Relaxed structures from a DFT study of interstitial Cu in SiC (F-43m)

They can include metastable forms and reference structures, such as a clean host or a free molecule. Learned potentials proposed many of the starting structures, and made any amorphous part.

A periodic cell (C36CuSi36, charge +1), relaxed in r2SCAN:
73
Lattice="0 -4.3567 8.7134 8.7134 0 4.3567 -4.3567 8.7134 0" pbc="T T T"
C 1.085 1.085 1.081
C -1.096 3.252 1.086
Si 2.17 0.004 2.177
Si 0.004 2.171 2.166
Si -2.18 4.349 2.167
Si 0.008 6.531 2.175
C -1.083 1.062 3.234
C -1.094 5.444 3.247
C 1.081 -1.095 3.25
C 3.263 1.079 3.259
C 1.086 3.255 3.252
C 3.238 5.424 3.274
C 1.088 7.62 3.26
Si -0.004 -0.013 4.34
Si 4.351 -0.01 4.347
Si 2.181 2.171 4.335
Si 4.344 4.346 4.35
Si 0.016 4.37 4.322
Si -2.18 6.538 4.331
Si 8.685 0.014 4.368
Si 6.526 2.162 4.361
Si 2.166 6.535 4.356
C 3.265 -1.105 5.432
C 1.103 1.063 5.417
C 5.436 1.075 5.441
C -1.05 3.303 5.388
C 3.255 3.258 5.431
C 1.087 5.441 5.435
C -3.285 5.458 5.415
C 3.257 7.613 5.438
C 5.422 5.425 5.454
Si -0.006 -2.187 6.529
Si 2.179 -0.024 6.521
Si 6.523 -0.02 6.519
Cu -2.182 2.171 6.521
Si 0.114 2.168 6.521
Si 4.336 2.164 6.513
Si 2.181 4.358 6.518
Si -2.182 4.469 6.523
Si 0.005 6.531 6.517
Si 4.34 6.531 6.533
C 1.087 -1.105 7.615
C 5.439 -1.102 7.611
C 3.252 1.077 7.607
C 1.102 3.275 7.625
C 5.419 3.268 7.591
C 3.26 5.436 7.613
C -1.078 5.458 7.627
C -1.051 1.035 7.658
C -3.319 3.304 7.657
Si 6.525 2.164 8.58
Si 2.172 -2.184 8.712
Si 6.523 -2.196 8.692
Si 0.015 -0.03 8.725
Si 4.327 -0.031 8.682
Si 2.172 2.164 8.702
Si -0.002 4.355 8.706
Si 4.347 4.352 8.698
Si -2.184 2.174 8.824
C 5.436 -3.27 9.792
C 3.257 -1.103 9.795
C 7.628 -1.118 9.774
C 5.39 1.035 9.751
C 1.089 1.08 9.798
C -1.079 3.278 9.814
C 3.24 3.278 9.779
Si 4.34 -2.195 10.881
Si 6.524 -0.129 10.883
Si 2.169 -0.017 10.88
Si 4.229 2.172 10.884
Si 2.161 4.363 10.886
C 7.611 -3.268 11.972
C 5.422 -1.121 11.989

A periodic cell (C36CuSi36, charge +3), relaxed in r2SCAN:
73
Lattice="0 -4.3567 8.7134 8.7134 0 4.3567 -4.3567 8.7134 0" pbc="T T T"
C 1.094 1.076 1.078
C -1.102 3.254 1.075
Si 2.191 -0.026 2.137
Si -2.181 4.369 2.134
Si 0.008 2.172 2.153
Si 0.004 6.519 2.165
C 1.14 -1.159 3.2
C -1.094 1.079 3.23
C 1.082 3.266 3.25
C -1.088 5.428 3.242
C 3.244 1.061 3.262
C 3.26 5.442 3.259
C 1.078 7.617 3.258
Si 0.08 -0.153 4.231
Si 2.16 2.169 4.323
Si 0.009 4.36 4.333
Si -2.159 6.488 4.346
Si 2.167 6.528 4.347
Si 4.343 -0.025 4.351
Si 6.527 2.129 4.378
Si 4.31 4.338 4.361
Si 4.346 8.702 4.35
C 3.251 -1.104 5.435
Cu -1.095 1.094 5.448
C 1.083 1.083 5.445
C 5.423 1.069 5.448
C -1.091 3.304 5.436
C 3.226 3.258 5.439
C -3.272 5.437 5.431
C 1.082 5.447 5.437
C 5.432 5.433 5.411
C 3.261 7.62 5.435
Si -0.002 -2.215 6.538
Si 2.172 -0.042 6.544
Si 6.51 -0.03 6.519
Si 4.316 2.16 6.499
Si -2.192 4.362 6.534
Si 2.183 4.372 6.526
Si -0.008 6.519 6.53
Si 4.342 6.503 6.491
Si 0.106 2.298 6.653
C 5.376 3.321 7.546
C 1.082 -1.11 7.62
C 5.436 -1.103 7.613
C -1.093 1.08 7.638
C 3.256 1.088 7.617
C -3.268 3.273 7.619
C -1.087 5.438 7.622
C 3.26 5.458 7.606
C 1.145 3.323 7.681
Si 6.423 2.299 8.578
Si 2.176 -2.197 8.704
Si 6.51 -2.205 8.698
Si 0.011 -0.028 8.714
Si 4.348 -0.036 8.687
Si -2.199 2.177 8.703
Si 2.201 2.165 8.737
Si -0.004 4.366 8.732
Si 4.328 4.375 8.704
C 5.436 -3.271 9.809
C 3.269 -1.094 9.797
C 7.615 -1.147 9.793
C 1.09 1.083 9.79
C 5.432 1.089 9.79
C -1.08 3.25 9.782
C 3.274 3.271 9.799
Si 4.32 -2.222 10.885
Si 2.175 -0.011 10.876
Si 4.35 2.183 10.902
Si 2.172 4.343 10.897
Si 6.423 -0.155 10.99
C 7.613 -3.279 11.982
C 5.375 -1.159 12.034

A periodic cell (C36CuSi36, charge +2, atomic moments summing to 0.7 μB), relaxed in r2SCAN:
73
Lattice="0 -4.3567 8.7134 8.7134 0 4.3567 -4.3567 8.7134 0" pbc="T T T"
C 1.09 1.073 1.079
C -1.103 3.253 1.076
Si 2.191 -0.019 2.141
Si -2.181 4.372 2.135
Si 0.007 2.176 2.155
Si 0.002 6.524 2.166
C 1.139 -1.163 3.199
C -1.096 1.076 3.23
C 1.08 3.263 3.249
C -1.089 5.428 3.244
C 3.244 1.061 3.262
C 3.261 5.436 3.256
C 1.079 7.613 3.259
Si 0.088 -0.148 4.231
Si 4.345 -0.021 4.349
Si 2.162 2.177 4.323
Si 0.01 4.363 4.332
Si -2.159 6.494 4.347
Si 2.169 6.529 4.344
Si 6.529 2.132 4.376
Si 4.316 4.343 4.36
Si 4.349 8.704 4.351
C 3.254 -1.104 5.435
Cu -1.096 1.09 5.443
C 1.087 1.079 5.439
C 5.426 1.067 5.449
C -1.092 3.304 5.436
C 3.23 3.256 5.437
C -3.273 5.435 5.429
C 1.084 5.443 5.437
C 5.433 5.432 5.411
C 3.261 7.614 5.434
Si 0 -2.212 6.54
Si 2.172 -0.034 6.542
Si 6.512 -0.03 6.519
Si 4.317 2.162 6.5
Si -2.193 4.365 6.537
Si 2.185 4.374 6.523
Si -0.009 6.522 6.527
Si 4.344 6.506 6.493
Si 0.103 2.299 6.648
C 5.377 3.318 7.548
C 1.081 -1.11 7.618
C 5.437 -1.107 7.615
C -1.095 1.077 7.639
C 3.257 1.083 7.617
C -3.269 3.268 7.618
C -1.089 5.437 7.621
C 3.26 5.454 7.607
C 1.143 3.32 7.678
Si 6.422 2.299 8.582
Si 2.173 -2.193 8.706
Si 6.511 -2.204 8.699
Si 0.01 -0.024 8.713
Si 4.346 -0.032 8.689
Si -2.197 2.183 8.705
Si 2.198 2.166 8.735
Si -0.007 4.37 8.731
Si 4.326 4.375 8.707
C 5.436 -3.275 9.81
C 3.266 -1.1 9.797
C 7.616 -1.148 9.793
C 1.088 1.08 9.791
C 5.429 1.081 9.792
C -1.083 3.252 9.784
C 3.273 3.264 9.8
Si 4.321 -2.217 10.886
Si 2.175 -0.008 10.877
Si 4.351 2.186 10.903
Si 2.17 4.344 10.895
Si 6.424 -0.149 10.996
C 7.613 -3.284 11.98
C 5.377 -1.163 12.033

A periodic cell (C72CuSi72, charge +1), relaxed in r2SCAN:
145
Lattice="-8.7134 -6.535 6.535 -8.7134 -6.535 -6.535 8.7134 -6.535 6.535" pbc="T T T"
C -9.81 -7.619 -5.437
Si -8.726 -8.707 -4.342
Si -6.54 -6.52 -4.342
C -9.804 -9.801 -3.264
C -5.446 -9.803 -3.264
C -7.624 -7.622 -3.265
C -5.448 -5.439 -3.264
Si -13.059 -10.876 -2.185
Si -4.358 -10.892 -2.176
Si -10.892 -8.713 -2.179
Si -6.536 -8.713 -2.179
Si -4.359 -6.533 -2.182
C -14.146 -11.953 -1.075
C -11.981 -9.798 -1.09
C -7.624 -9.804 -1.092
C -3.266 -9.801 -1.093
C -9.805 -7.625 -1.093
C -5.447 -7.622 -1.093
C -3.273 -5.447 -1.092
Si -13.066 -13.064 0.005
Si -0.024 -13.043 0.025
Si -10.896 -10.893 -0.008
Si -6.54 -10.906 -0.016
Si -2.183 -10.884 0.002
Si -8.726 -8.719 -0.015
Si -4.346 -8.707 -0.016
Si 0 -8.709 0
Si -6.532 -6.52 -0.016
Si -2.175 -6.531 -0.008
Si -0.005 -4.361 0.005
Si -4.355 -4.348 -0.007
Si -2.191 -2.171 0.013
C -14.146 -14.144 1.115
C -11.982 -11.98 1.089
C -7.627 -11.99 1.079
C -3.269 -11.98 1.089
C 1.086 -11.97 1.098
C -9.811 -9.806 1.08
C -5.432 -9.817 1.062
C -1.086 -9.799 1.086
C -7.639 -7.609 1.062
C -3.261 -7.62 1.079
C 1.089 -7.627 1.095
C -5.445 -5.436 1.079
C -1.089 -5.445 1.088
C -3.271 -3.265 1.091
C 1.074 -3.281 1.116
Si -6.535 -8.712 2.053
Si -13.059 -15.253 2.193
Si -4.358 -15.246 2.177
Si -10.897 -13.077 2.175
Si -6.54 -13.085 2.164
Si -2.183 -13.067 2.185
Si -13.073 -10.89 2.178
Si -8.739 -10.918 2.151
Si -4.353 -10.896 2.173
Si -0.004 -10.884 2.185
Si -10.905 -8.719 2.165
Si -2.167 -8.706 2.165
Si 2.177 -8.711 2.185
Si -4.333 -6.508 2.151
Si 0.001 -6.534 2.179
Si 2.182 -4.37 2.194
Si -2.175 -4.349 2.176
C -7.672 -9.85 3.218
C -5.399 -7.575 3.219
C -9.804 -16.333 3.268
C -11.981 -14.159 3.271
C -7.625 -14.161 3.265
C -3.267 -14.163 3.268
C -9.811 -11.989 3.263
C -5.432 -12.007 3.252
C -1.087 -11.982 3.269
C -11.983 -9.803 3.266
C -3.243 -9.816 3.253
C 1.087 -9.798 3.269
C -9.828 -7.609 3.252
C -1.089 -7.622 3.265
C 3.268 -7.626 3.27
C 1.09 -5.451 3.272
C -3.261 -5.436 3.263
Si -8.726 -13.084 4.35
Si -8.726 -17.41 4.362
Si -10.893 -15.247 4.356
Si -6.535 -15.247 4.356
Si -4.346 -13.085 4.362
Si 0 -13.069 4.359
Si -6.536 -11.015 4.356
Si -10.905 -10.904 4.35
Si -2.167 -10.904 4.363
Si 2.177 -10.884 4.356
Si -8.836 -8.713 4.356
Cu -6.534 -8.715 4.353
Si -4.235 -8.712 4.357
Si -0.002 -8.713 4.356
Si 4.357 -8.712 4.357
Si -2.166 -6.521 4.35
Si 2.178 -6.541 4.357
Si -6.536 -6.411 4.356
Si 0.001 -4.357 4.354
C -9.81 -18.506 5.449
C -7.625 -16.333 5.447
C -9.805 -14.162 5.444
C -5.447 -14.161 5.447
C -3.261 -11.989 5.45
C 1.089 -11.975 5.441
C -1.089 -9.804 5.447
C 3.268 -9.799 5.442
C 1.087 -7.627 5.442
C 5.445 -7.622 5.447
C 3.267 -5.451 5.441
C -1.086 -5.443 5.443
C -7.64 -12.006 5.459
C -9.828 -9.816 5.46
C -5.401 -9.85 5.494
C -7.671 -7.577 5.493
C -3.243 -7.609 5.46
Si -6.54 -17.41 6.549
Si -4.359 -15.249 6.535
Si -6.532 -13.084 6.549
Si -2.175 -13.076 6.537
Si 0.001 -10.891 6.534
Si -2.166 -8.719 6.547
Si 2.178 -8.713 6.528
Si -0.003 -6.542 6.527
Si 4.354 -6.535 6.535
Si -4.334 -10.917 6.561
Si -6.536 -8.713 6.658
C -5.447 -16.332 7.63
C -3.272 -14.161 7.621
C -5.444 -11.989 7.633
C -1.089 -11.98 7.624
C -3.261 -9.805 7.633
C 1.089 -9.798 7.618
C -1.086 -7.626 7.626
C 3.267 -7.628 7.618
Si -4.355 -13.076 8.72
Si -0.005 -13.064 8.708
Si -2.175 -10.893 8.72
Si 2.182 -10.876 8.699
Si 0.001 -8.715 8.712
C -3.271 -11.977 9.805
C 1.074 -11.954 9.788
C 3.266 -9.799 9.8
Si -2.191 -13.057 10.897

A periodic cell (C36CuSi36, charge +1), relaxed in HSE06:
73
Lattice="0 -4.3567 8.7134 8.7134 0 4.3567 -4.3567 8.7134 0" pbc="T T T"
C 1.085 1.085 1.081
C -1.096 3.252 1.086
Si 2.17 0.004 2.177
Si 0.004 2.171 2.166
Si -2.18 4.349 2.167
Si 0.008 6.531 2.175
C -1.083 1.062 3.234
C -1.094 5.444 3.247
C 1.081 -1.095 3.25
C 3.263 1.079 3.259
C 1.086 3.255 3.252
C 3.238 5.424 3.274
C 1.088 7.62 3.26
Si -0.004 -0.013 4.34
Si 4.351 -0.01 4.347
Si 2.181 2.171 4.335
Si 4.344 4.346 4.35
Si 0.016 4.37 4.322
Si -2.18 6.538 4.331
Si 8.685 0.014 4.368
Si 6.526 2.162 4.361
Si 2.166 6.535 4.356
C 3.265 -1.105 5.432
C 1.103 1.063 5.417
C 5.436 1.075 5.441
C -1.05 3.303 5.388
C 3.255 3.258 5.431
C 1.087 5.441 5.435
C -3.285 5.458 5.415
C 3.257 7.613 5.438
C 5.422 5.425 5.454
Si -0.006 -2.187 6.529
Si 2.179 -0.024 6.521
Si 6.523 -0.02 6.519
Cu -2.182 2.171 6.521
Si 0.114 2.168 6.521
Si 4.336 2.164 6.513
Si 2.181 4.358 6.518
Si -2.182 4.469 6.523
Si 0.005 6.531 6.517
Si 4.34 6.531 6.533
C 1.087 -1.105 7.615
C 5.439 -1.102 7.611
C 3.252 1.077 7.607
C 1.102 3.275 7.625
C 5.419 3.268 7.591
C 3.26 5.436 7.613
C -1.078 5.458 7.627
C -1.051 1.035 7.658
C -3.319 3.304 7.657
Si 6.525 2.164 8.58
Si 2.172 -2.184 8.712
Si 6.523 -2.196 8.692
Si 0.015 -0.03 8.725
Si 4.327 -0.031 8.682
Si 2.172 2.164 8.702
Si -0.002 4.355 8.706
Si 4.347 4.352 8.698
Si -2.184 2.174 8.824
C 5.436 -3.27 9.792
C 3.257 -1.103 9.795
C 7.628 -1.118 9.774
C 5.39 1.035 9.751
C 1.089 1.08 9.798
C -1.079 3.278 9.814
C 3.24 3.278 9.779
Si 4.34 -2.195 10.881
Si 6.524 -0.129 10.883
Si 2.169 -0.017 10.88
Si 4.229 2.172 10.884
Si 2.161 4.363 10.886
C 7.611 -3.268 11.972
C 5.422 -1.121 11.989

A periodic cell (C36CuSi36, net moment 1 μB), relaxed in HSE06:
73
Lattice="0 -4.3567 8.7134 8.7134 0 4.3567 -4.3567 8.7134 0" pbc="T T T"
C 1.085 1.085 1.081
C -1.096 3.252 1.086
Si 2.17 0.004 2.177
Si 0.004 2.171 2.166
Si -2.18 4.349 2.167
Si 0.008 6.531 2.175
C -1.083 1.062 3.234
C -1.094 5.444 3.247
C 1.081 -1.095 3.25
C 3.263 1.079 3.259
C 1.086 3.255 3.252
C 3.238 5.424 3.274
C 1.088 7.62 3.26
Si -0.004 -0.013 4.34
Si 4.351 -0.01 4.347
Si 2.181 2.171 4.335
Si 4.344 4.346 4.35
Si 0.016 4.37 4.322
Si -2.18 6.538 4.331
Si 8.685 0.014 4.368
Si 6.526 2.162 4.361
Si 2.166 6.535 4.356
C 3.265 -1.105 5.432
C 1.103 1.063 5.417
C 5.436 1.075 5.441
C -1.05 3.303 5.388
C 3.255 3.258 5.431
C 1.087 5.441 5.435
C -3.285 5.458 5.415
C 3.257 7.613 5.438
C 5.422 5.425 5.454
Si -0.006 -2.187 6.529
Si 2.179 -0.024 6.521
Si 6.523 -0.02 6.519
Cu -2.182 2.171 6.521
Si 0.114 2.168 6.521
Si 4.336 2.164 6.513
Si 2.181 4.358 6.518
Si -2.182 4.469 6.523
Si 0.005 6.531 6.517
Si 4.34 6.531 6.533
C 1.087 -1.105 7.615
C 5.439 -1.102 7.611
C 3.252 1.077 7.607
C 1.102 3.275 7.625
C 5.419 3.268 7.591
C 3.26 5.436 7.613
C -1.078 5.458 7.627
C -1.051 1.035 7.658
C -3.319 3.304 7.657
Si 6.525 2.164 8.58
Si 2.172 -2.184 8.712
Si 6.523 -2.196 8.692
Si 0.015 -0.03 8.725
Si 4.327 -0.031 8.682
Si 2.172 2.164 8.702
Si -0.002 4.355 8.706
Si 4.347 4.352 8.698
Si -2.184 2.174 8.824
C 5.436 -3.27 9.792
C 3.257 -1.103 9.795
C 7.628 -1.118 9.774
C 5.39 1.035 9.751
C 1.089 1.08 9.798
C -1.079 3.278 9.814
C 3.24 3.278 9.779
Si 4.34 -2.195 10.881
Si 6.524 -0.129 10.883
Si 2.169 -0.017 10.88
Si 4.229 2.172 10.884
Si 2.161 4.363 10.886
C 7.611 -3.268 11.972
C 5.422 -1.121 11.989

A periodic cell (C36CuSi36, charge +3), relaxed in HSE06 with forces of up to 0.14 eV/Å left:
73
Lattice="0 -4.3567 8.7134 8.7134 0 4.3567 -4.3567 8.7134 0" pbc="T T T"
C 1.094 1.077 1.08
C -1.102 3.254 1.075
Si 2.194 -0.027 2.134
Si -2.18 4.371 2.131
Si 0.006 2.171 2.156
Si 0.003 6.518 2.165
C 1.147 -1.165 3.196
C -1.094 1.079 3.238
C 1.082 3.266 3.25
C -1.086 5.426 3.243
C 3.243 1.06 3.264
C 3.26 5.444 3.258
C 1.078 7.617 3.257
Si 0.085 -0.161 4.227
Si 2.156 2.166 4.324
Si 0.009 4.358 4.336
Si -2.156 6.485 4.347
Si 2.168 6.53 4.346
Si 4.347 8.704 4.35
Si 4.343 -0.026 4.352
Si 6.528 2.128 4.38
Si 4.307 4.339 4.363
C 3.25 -1.103 5.436
Cu -1.097 1.092 5.443
C 1.076 1.082 5.447
C 5.423 1.068 5.45
C -1.091 3.299 5.436
C 3.223 3.257 5.439
C -3.272 5.437 5.433
C 1.083 5.449 5.435
C 5.433 5.435 5.408
C 3.262 7.624 5.436
Si -0.003 -2.214 6.537
Si 2.17 -0.043 6.544
Si 6.511 -0.03 6.522
Si 4.314 2.159 6.497
Si -2.19 4.362 6.533
Si 2.184 4.376 6.525
Si -0.008 6.517 6.529
Si 4.341 6.503 6.488
Si 0.108 2.304 6.656
C 5.371 3.327 7.54
C 1.081 -1.11 7.621
C 5.435 -1.103 7.613
C -1.093 1.079 7.629
C 3.256 1.088 7.617
C -3.268 3.274 7.619
C -1.088 5.44 7.622
C 3.26 5.461 7.607
C 1.151 3.327 7.686
Si 6.418 2.307 8.574
Si 2.175 -2.198 8.705
Si 6.51 -2.204 8.7
Si 0.009 -0.027 8.712
Si 4.349 -0.036 8.688
Si -2.197 2.177 8.698
Si 2.203 2.164 8.74
Si -0.004 4.368 8.733
Si 4.327 4.378 8.706
C 5.437 -3.27 9.81
C 3.27 -1.092 9.798
C 7.615 -1.141 9.794
C 1.089 1.082 9.789
C 5.439 1.091 9.788
C -1.078 3.248 9.779
C 3.277 3.27 9.8
Si 4.317 -2.225 10.885
Si 2.175 -0.01 10.876
Si 4.353 2.182 10.902
Si 2.172 4.343 10.897
Si 6.42 -0.161 10.995
C 7.613 -3.278 11.982
C 5.37 -1.164 12.039

A periodic cell (C36CuSi36, charge +2, net moment 1 μB), relaxed in HSE06:
73
Lattice="0 -4.3567 8.7134 8.7134 0 4.3567 -4.3567 8.7134 0" pbc="T T T"
C 1.088 1.074 1.081
C -1.101 3.253 1.076
Si 2.193 -0.018 2.138
Si -2.18 4.375 2.132
Si 0.007 2.178 2.158
Si 0.001 6.525 2.165
C 1.144 -1.17 3.192
C -1.095 1.075 3.244
C 1.08 3.263 3.248
C -1.088 5.426 3.244
C 3.239 1.059 3.265
C 3.263 5.436 3.254
C 1.079 7.612 3.258
Si 0.092 -0.161 4.223
Si 4.344 -0.021 4.35
Si 2.154 2.176 4.323
Si 0.01 4.363 4.333
Si -2.156 6.492 4.348
Si 2.171 6.532 4.343
Si 6.531 2.129 4.38
Si 4.312 4.343 4.362
Si 4.35 8.706 4.352
C 3.25 -1.103 5.435
Cu -1.098 1.085 5.44
C 1.064 1.076 5.44
C -1.093 3.3 5.436
C 3.224 3.252 5.435
C -3.273 5.435 5.431
C 1.084 5.444 5.434
C 5.434 5.432 5.405
C 3.261 7.616 5.435
C 5.427 1.064 5.451
Si 0 -2.211 6.54
Si 2.166 -0.034 6.543
Si 6.512 -0.031 6.524
Si 4.314 2.16 6.497
Si -2.191 4.367 6.537
Si 2.185 4.379 6.521
Si -0.011 6.523 6.525
Si 4.344 6.504 6.489
Si 0.103 2.313 6.653
C 5.37 3.324 7.542
C 1.079 -1.112 7.619
C 5.437 -1.109 7.616
C -1.095 1.075 7.624
C 3.257 1.08 7.617
C -3.268 3.27 7.617
C -1.09 5.438 7.621
C 3.26 5.455 7.608
C 1.149 3.325 7.684
Si 6.42 2.314 8.575
Si 2.175 -2.191 8.708
Si 6.509 -2.203 8.701
Si 0.009 -0.023 8.711
Si 4.351 -0.03 8.689
Si -2.195 2.184 8.7
Si 2.202 2.165 8.737
Si -0.008 4.375 8.733
Si 4.324 4.378 8.708
C 5.437 -3.275 9.813
C 3.268 -1.098 9.798
C 7.616 -1.145 9.794
C 1.087 1.08 9.789
C 5.451 1.079 9.792
C -1.082 3.25 9.78
C 3.279 3.261 9.803
Si 4.317 -2.219 10.887
Si 2.176 -0.006 10.876
Si 4.359 2.187 10.904
Si 2.171 4.343 10.895
Si 6.421 -0.162 11.005
C 7.614 -3.284 11.981
C 5.372 -1.172 12.04

A periodic cell (C36CuSi36, charge +1), relaxed in DD-RSH-CAM:
73
Lattice="0 -4.3567 8.7134 8.7134 0 4.3567 -4.3567 8.7134 0" pbc="T T T"
C 1.085 1.085 1.081
C -1.096 3.252 1.086
Si 2.17 0.004 2.177
Si 0.004 2.171 2.166
Si -2.18 4.349 2.167
Si 0.008 6.531 2.175
C -1.083 1.062 3.234
C -1.094 5.444 3.247
C 1.081 -1.095 3.25
C 3.263 1.079 3.259
C 1.086 3.255 3.252
C 3.238 5.424 3.274
C 1.088 7.62 3.26
Si -0.004 -0.013 4.34
Si 4.351 -0.01 4.347
Si 2.181 2.171 4.335
Si 4.344 4.346 4.35
Si 0.016 4.37 4.322
Si -2.18 6.538 4.331
Si 8.685 0.014 4.368
Si 6.526 2.162 4.361
Si 2.166 6.535 4.356
C 3.265 -1.105 5.432
C 1.103 1.063 5.417
C 5.436 1.075 5.441
C -1.05 3.303 5.388
C 3.255 3.258 5.431
C 1.087 5.441 5.435
C -3.285 5.458 5.415
C 3.257 7.613 5.438
C 5.422 5.425 5.454
Si -0.006 -2.187 6.529
Si 2.179 -0.024 6.521
Si 6.523 -0.02 6.519
Cu -2.182 2.171 6.521
Si 0.114 2.168 6.521
Si 4.336 2.164 6.513
Si 2.181 4.358 6.518
Si -2.182 4.469 6.523
Si 0.005 6.531 6.517
Si 4.34 6.531 6.533
C 1.087 -1.105 7.615
C 5.439 -1.102 7.611
C 3.252 1.077 7.607
C 1.102 3.275 7.625
C 5.419 3.268 7.591
C 3.26 5.436 7.613
C -1.078 5.458 7.627
C -1.051 1.035 7.658
C -3.319 3.304 7.657
Si 6.525 2.164 8.58
Si 2.172 -2.184 8.712
Si 6.523 -2.196 8.692
Si 0.015 -0.03 8.725
Si 4.327 -0.031 8.682
Si 2.172 2.164 8.702
Si -0.002 4.355 8.706
Si 4.347 4.352 8.698
Si -2.184 2.174 8.824
C 5.436 -3.27 9.792
C 3.257 -1.103 9.795
C 7.628 -1.118 9.774
C 5.39 1.035 9.751
C 1.089 1.08 9.798
C -1.079 3.278 9.814
C 3.24 3.278 9.779
Si 4.34 -2.195 10.881
Si 6.524 -0.129 10.883
Si 2.169 -0.017 10.88
Si 4.229 2.172 10.884
Si 2.161 4.363 10.886
C 7.611 -3.268 11.972
C 5.422 -1.121 11.989

A periodic cell (C36CuSi36, net moment 1 μB), relaxed in DD-RSH-CAM:
73
Lattice="0 -4.3567 8.7134 8.7134 0 4.3567 -4.3567 8.7134 0" pbc="T T T"
C 1.086 1.085 1.082
C -1.096 3.252 1.086
Si 2.169 0.002 2.176
Si 0.003 2.171 2.165
Si -2.179 4.35 2.168
Si 0.01 6.529 2.174
C -1.085 1.065 3.235
C -1.094 5.445 3.249
C 1.081 -1.093 3.255
C 3.26 1.078 3.256
C 1.085 3.257 3.251
C 3.24 5.425 3.271
C 1.087 7.617 3.262
Si -0.007 -0.01 4.344
Si 4.35 -0.008 4.345
Si 2.181 2.173 4.332
Si 0.018 4.373 4.321
Si -2.182 6.537 4.334
Si 8.685 0.016 4.372
Si 6.523 2.165 4.36
Si 4.347 4.348 4.35
Si 2.168 6.532 4.357
C 3.265 -1.103 5.43
C 1.106 1.065 5.418
C 5.434 1.076 5.438
C -1.05 3.306 5.384
C 3.257 3.259 5.429
C 1.088 5.442 5.436
C -3.286 5.457 5.42
C 3.255 7.616 5.44
C 5.424 5.429 5.457
Si -0.01 -2.188 6.532
Si 2.18 -0.022 6.521
Si 6.52 -0.017 6.519
Cu -2.183 2.171 6.522
Si 0.11 2.168 6.52
Si 4.337 2.167 6.513
Si 2.184 4.359 6.519
Si -2.182 4.466 6.522
Si 0.002 6.531 6.517
Si 4.34 6.535 6.535
C 1.09 -1.107 7.613
C 5.44 -1.105 7.607
C 3.253 1.077 7.605
C 1.104 3.272 7.619
C 5.421 3.269 7.593
C 3.261 5.438 7.614
C -1.08 5.457 7.625
C -1.051 1.03 7.662
C -3.318 3.308 7.662
Si 6.526 2.168 8.584
Si 2.173 -2.184 8.712
Si 6.521 -2.197 8.695
Si 0.018 -0.033 8.727
Si 4.328 -0.034 8.677
Si 2.173 2.166 8.701
Si -0.003 4.35 8.702
Si 4.345 4.352 8.701
Si -2.184 2.174 8.821
C 5.392 1.031 9.745
C 5.433 -3.275 9.79
C 3.257 -1.101 9.792
C 7.626 -1.119 9.778
C 1.092 1.079 9.796
C -1.079 3.274 9.814
C 3.24 3.273 9.785
Si 4.337 -2.196 10.877
Si 6.524 -0.127 10.883
Si 2.17 -0.018 10.881
Si 4.237 2.172 10.884
Si 2.159 4.361 10.886
C 7.608 -3.271 11.975
C 5.419 -1.122 11.984

A periodic cell (C36CuSi36, charge +3), relaxed in DD-RSH-CAM:
73
Lattice="0 -4.3567 8.7134 8.7134 0 4.3567 -4.3567 8.7134 0" pbc="T T T"
C 1.092 1.078 1.078
C -1.1 3.257 1.076
Si 2.193 -0.027 2.136
Si -2.182 4.366 2.134
Si 0.002 2.163 2.155
Si 0.002 6.515 2.166
C 1.144 -1.16 3.198
C -1.097 1.083 3.226
C -1.085 5.426 3.244
C 3.248 1.063 3.26
C 1.082 3.259 3.254
C 3.256 5.444 3.26
C 1.079 7.619 3.258
Si 0.089 -0.141 4.236
Si 4.343 -0.028 4.35
Si 2.166 2.158 4.332
Si 0.005 4.347 4.34
Si -2.157 6.486 4.347
Si 2.165 6.522 4.346
Si 6.527 2.131 4.377
Si 4.312 4.34 4.362
C 3.256 -1.105 5.436
Cu -1.097 1.093 5.441
C 1.105 1.085 5.446
C 5.423 1.072 5.446
C -1.092 3.295 5.437
C 3.231 3.264 5.438
C -3.272 5.439 5.434
C 1.081 5.447 5.437
C 5.433 5.439 5.411
C 3.259 7.622 5.433
Si -0.004 -2.21 6.534
Si 2.177 -0.039 6.536
Si 6.513 -0.029 6.519
Si 4.315 2.159 6.5
Si -2.188 4.353 6.53
Si 2.185 4.371 6.526
Si -0.007 6.514 6.53
Si 4.342 6.503 6.49
Si 0.112 2.282 6.647
C 5.372 3.327 7.545
C 1.084 -1.102 7.619
C 5.434 -1.096 7.615
C -1.09 1.082 7.643
C 3.256 1.091 7.617
C -3.269 3.269 7.616
C -1.089 5.44 7.622
C 3.259 5.465 7.608
C 1.148 3.326 7.683
Si 6.413 2.285 8.582
Si 2.172 -2.201 8.702
Si 6.515 -2.198 8.702
Si 0.007 -0.026 8.713
Si 4.341 -0.033 8.695
Si -2.192 2.17 8.7
Si 2.201 2.162 8.737
Si -0.002 4.366 8.731
Si 4.326 4.375 8.705
C 5.438 -3.263 9.808
C 3.263 -1.095 9.797
C 7.617 -1.132 9.795
C 1.091 1.083 9.793
C 5.411 1.093 9.787
C -1.078 3.253 9.782
C 3.271 3.277 9.802
Si 4.319 -2.223 10.884
Si 2.172 -0.019 10.881
Si 4.344 2.172 10.895
Si 2.17 4.344 10.895
Si 6.421 -0.141 10.988
C 7.615 -3.274 11.981
C 5.373 -1.157 12.033
Si 4.347 4.34 13.06
